Relaxed structures: TiS

In TiS, every Ti atom was replaced by Nb or Hf. Each began in the structure of TiS, and the atoms and the lattice relaxed within its symmetry.

TiS (P63/mmc), relaxed in AM05+SOC (VASP):
{"group": "P6_3/mmc", "cell": {"a": 3.201, "c": 6.421}, "sites": [["S", "2c", "1/3", "2/3", 0.25], ["Ti", "2a", 0, 0, 0]]}

TiS (P63/mmc), relaxed in OFR2 (VASP):
{"group": "P6_3/mmc", "cell": {"a": 3.237, "c": 6.429}, "sites": [["S", "2c", "1/3", "2/3", 0.25], ["Ti", "2a", 0, 0, 0]]}

TiS (P63/mmc), relaxed in rSCAN (GPAW):
{"group": "P6_3/mmc", "cell": {"a": 3.265, "c": 6.403}, "sites": [["S", "2c", "1/3", "2/3", 0.25], ["Ti", "2a", 0, 0, 0]]}

TiS (P63/mmc), relaxed in vdW-DF-cx (SIESTA):
{"group": "P6_3/mmc", "cell": {"a": 3.229, "c": 6.446}, "sites": [["S", "2c", "1/3", "2/3", 0.25], ["Ti", "2a", 0, 0, 0]]}

NbS (P63/mmc), relaxed in AM05+SOC (VASP):
{"group": "P6_3/mmc", "cell": {"a": 3.257, "c": 6.628}, "sites": [["Nb", "2a", 0, 0, 0], ["S", "2c", "1/3", "2/3", 0.25]]}

NbS (P63/mmc), relaxed in OFR2 (VASP):
{"group": "P6_3/mmc", "cell": {"a": 3.274, "c": 6.626}, "sites": [["Nb", "2a", 0, 0, 0], ["S", "2c", "1/3", "2/3", 0.25]]}

NbS (P63/mmc), relaxed in rSCAN (GPAW):
{"group": "P6_3/mmc", "cell": {"a": 3.289, "c": 6.614}, "sites": [["Nb", "2a", 0, 0, 0], ["S", "2c", "1/3", "2/3", 0.25]]}

NbS (P63/mmc), relaxed in vdW-DF-cx (SIESTA):
{"group": "P6_3/mmc", "cell": {"a": 3.265, "c": 6.648}, "sites": [["Nb", "2a", 0, 0, 0], ["S", "2c", "1/3", "2/3", 0.25]]}

HfS (P63/mmc), relaxed in AM05+SOC (VASP):
{"group": "P6_3/mmc", "cell": {"a": 3.289, "c": 6.982}, "sites": [["Hf", "2a", 0, 0, 0], ["S", "2c", "1/3", "2/3", 0.25]]}

HfS (P63/mmc), relaxed in OFR2 (VASP):
{"group": "P6_3/mmc", "cell": {"a": 3.305, "c": 7.03}, "sites": [["Hf", "2a", 0, 0, 0], ["S", "2c", "1/3", "2/3", 0.25]]}

HfS (P63/mmc), relaxed in rSCAN (GPAW):
{"group": "P6_3/mmc", "cell": {"a": 3.334, "c": 7.034}, "sites": [["Hf", "2a", 0, 0, 0], ["S", "2c", "1/3", "2/3", 0.25]]}

HfS (P63/mmc), relaxed in HISS (our DFT code):
{"group": "P6_3/mmc", "cell": {"a": 3.311, "c": 7.05}, "sites": [["Hf", "2a", 0, 0, 0], ["S", "2c", "1/3", "2/3", 0.25]]}

HfS (P63/mmc), relaxed in vdW-DF-cx (SIESTA):
{"group": "P6_3/mmc", "cell": {"a": 3.306, "c": 7.044}, "sites": [["Hf", "2a", 0, 0, 0], ["S", "2c", "1/3", "2/3", 0.25]]}

HfS (P63/mmc), held on the lattice of TiS, relaxed in r2SCAN (our DFT code):
{"group": "P6_3/mmc", "cell": {"a": 3.268, "c": 6.414}, "sites": [["Hf", "2a", 0, 0, 0], ["S", "2c", "1/3", "2/3", 0.25]]}

HfS (P63/mmc), held on the lattice of TiS, relaxed in AM05+SOC (VASP):
{"group": "P6_3/mmc", "cell": {"a": 3.2, "c": 6.421}, "sites": [["Hf", "2a", 0, 0, 0], ["S", "2c", "1/3", "2/3", 0.25]]}

HfS (P63/mmc), held on the lattice of TiS, relaxed in OFR2 (VASP):
{"group": "P6_3/mmc", "cell": {"a": 3.237, "c": 6.429}, "sites": [["Hf", "2a", 0, 0, 0], ["S", "2c", "1/3", "2/3", 0.25]]}

HfS (P63/mmc), held on the lattice of TiS, relaxed in rSCAN (GPAW):
{"group": "P6_3/mmc", "cell": {"a": 3.265, "c": 6.403}, "sites": [["Hf", "2a", 0, 0, 0], ["S", "2c", "1/3", "2/3", 0.25]]}

HfS (P63/mmc), held on the lattice of TiS, relaxed in HSE06 (our DFT code):
{"group": "P6_3/mmc", "cell": {"a": 3.213, "c": 6.449}, "sites": [["Hf", "2a", 0, 0, 0], ["S", "2c", "1/3", "2/3", 0.25]]}

HfS (P63/mmc), held on the lattice of TiS, relaxed in HISS (our DFT code):
{"group": "P6_3/mmc", "cell": {"a": 3.203, "c": 6.43}, "sites": [["Hf", "2a", 0, 0, 0], ["S", "2c", "1/3", "2/3", 0.25]]}

HfS (P63/mmc), held on the lattice of TiS, relaxed in vdW-DF-cx (SIESTA):
{"group": "P6_3/mmc", "cell": {"a": 3.229, "c": 6.446}, "sites": [["Hf", "2a", 0, 0, 0], ["S", "2c", "1/3", "2/3", 0.25]]}
